Relaxed structures: LiZn2AlO4

One point defect at a time was put into LiZn2AlO4: Li-on-Al antisite; Zn vacancy. The perfect cell has 40 atoms. Its lattice was held, and the atoms relaxed.

LiZn2AlO4 (I-42m), relaxed in r2SCAN+D3(BJ)-ATM:
{"group": "I-42m", "cell": {"a": 4.469, "c": 8.662}, "sites": [["Al", "2b", 0, 0, 0.5], ["Li", "2a", 0, 0, 0], ["O", "8i", 0.2297, 0.2297, 0.3834], ["Zn", "4d", 0, 0.5, 0.25]]}

A neutral Li-on-Al antisite in LiZn2AlO4 (I-42m), 40-atom cell, spin-polarized, relaxed in r2SCAN:
{"group": "I-4", "cell": {"a": 10.024, "c": 8.678}, "sites": [["Al", "8g", 0.1009, 0.2002, 0.7495], ["Li", "2c", 0, 0.5, 0.25], ["Li", "2d", 0, 0.5, 0.75], ["Li", "8g", 0.0992, 0.1996, 0.2515], ["O", "8g", 0.0368, 0.8463, 0.8658], ["O", "8g", 0.0502, 0.3481, 0.1252], ["O", "8g", 0.055, 0.3372, 0.6323], ["O", "8g", 0.063, 0.8542, 0.3683], ["O", "8g", 0.238, 0.2463, 0.8674], ["Zn", "2a", 0, 0, 0], ["Zn", "2b", 0, 0, 0.5], ["Zn", "8g", 0.0987, 0.7003, 0.0017], ["Zn", "8g", 0.0993, 0.6973, 0.498]]}

A neutral Li-on-Al antisite in LiZn2AlO4 (I-42m), 40-atom cell, spin-polarized, relaxed in PBEsol:
{"group": "I-4", "cell": {"a": 10.034, "c": 8.658}, "sites": [["Al", "8g", 0.1009, 0.6997, 0.9994], ["Li", "2a", 0, 0, 0], ["Li", "2b", 0, 0, 0.5], ["Li", "8g", 0.099, 0.7006, 0.5015], ["O", "8g", 0.0378, 0.3471, 0.1154], ["O", "8g", 0.0501, 0.849, 0.3744], ["O", "8g", 0.0549, 0.8376, 0.8823], ["O", "8g", 0.0622, 0.3536, 0.6191], ["O", "8g", 0.2389, 0.7458, 0.1174], ["Zn", "2c", 0, 0.5, 0.25], ["Zn", "2d", 0, 0.5, 0.75], ["Zn", "8g", 0.0981, 0.2003, 0.2512], ["Zn", "8g", 0.0997, 0.1971, 0.7487]]}

A neutral Li-on-Al antisite in LiZn2AlO4 (I-42m), 40-atom cell, spin-polarized, relaxed in r2SCAN+D3(BJ)-ATM:
{"group": "I-4", "cell": {"a": 9.993, "c": 8.662}, "sites": [["Al", "8g", 0.1009, 0.7004, 0.9995], ["Li", "2a", 0, 0, 0], ["Li", "2b", 0, 0, 0.5], ["Li", "8g", 0.0993, 0.6994, 0.5017], ["O", "8g", 0.0371, 0.3462, 0.1158], ["O", "8g", 0.0502, 0.8479, 0.3762], ["O", "8g", 0.0549, 0.8377, 0.8824], ["O", "8g", 0.0628, 0.3541, 0.618], ["O", "8g", 0.2383, 0.7467, 0.1174], ["Zn", "2c", 0, 0.5, 0.25], ["Zn", "2d", 0, 0.5, 0.75], ["Zn", "8g", 0.0987, 0.2002, 0.2521], ["Zn", "8g", 0.0992, 0.1971, 0.7476]]}

A neutral Zn vacancy in LiZn2AlO4 (I-42m), 40-atom cell, spin-polarized, relaxed in r2SCAN:
{"group": "I-4", "cell": {"a": 10.024, "c": 8.678}, "sites": [["Al", "2a", 0, 0, 0], ["Al", "8g", 0.099, 0.7008, 0.5028], ["Li", "2b", 0, 0, 0.5], ["Li", "8g", 0.1034, 0.697, 0.9996], ["O", "8g", 0.0379, 0.3444, 0.6195], ["O", "8g", 0.0464, 0.8632, 0.8819], ["O", "8g", 0.054, 0.8364, 0.3829], ["O", "8g", 0.0622, 0.3405, 0.1004], ["O", "8g", 0.2366, 0.7488, 0.6194], ["Zn", "2d", 0, 0.5, 0.75], ["Zn", "8g", 0.0972, 0.2045, 0.2473], ["Zn", "8g", 0.1011, 0.1992, 0.7515]]}

A neutral Zn vacancy in LiZn2AlO4 (I-42m), 40-atom cell, spin-polarized, relaxed in PBEsol:
{"group": "I-4", "cell": {"a": 10.034, "c": 8.658}, "sites": [["Al", "2a", 0, 0, 0], ["Al", "8g", 0.0994, 0.7005, 0.5026], ["Li", "2b", 0, 0, 0.5], ["Li", "8g", 0.1029, 0.6968, 0], ["O", "8g", 0.0383, 0.3447, 0.6197], ["O", "8g", 0.0458, 0.8624, 0.8814], ["O", "8g", 0.0537, 0.8371, 0.3828], ["O", "8g", 0.062, 0.3396, 0.1003], ["O", "8g", 0.2372, 0.7495, 0.6201], ["Zn", "2d", 0, 0.5, 0.75], ["Zn", "8g", 0.097, 0.2044, 0.2466], ["Zn", "8g", 0.1016, 0.1993, 0.7512]]}

A neutral Zn vacancy in LiZn2AlO4 (I-42m), 40-atom cell, spin-polarized, relaxed in r2SCAN+D3(BJ)-ATM:
{"group": "I-4", "cell": {"a": 9.993, "c": 8.662}, "sites": [["Al", "2a", 0, 0, 0], ["Al", "8g", 0.0987, 0.7005, 0.5025], ["Li", "2b", 0, 0, 0.5], ["Li", "8g", 0.1035, 0.6971, 0.9994], ["O", "8g", 0.0384, 0.3445, 0.6194], ["O", "8g", 0.047, 0.863, 0.8821], ["O", "8g", 0.0537, 0.8367, 0.3831], ["O", "8g", 0.0614, 0.3416, 0.101], ["O", "8g", 0.2368, 0.7485, 0.6188], ["Zn", "2d", 0, 0.5, 0.75], ["Zn", "8g", 0.0974, 0.2051, 0.2474], ["Zn", "8g", 0.1009, 0.199, 0.7517]]}
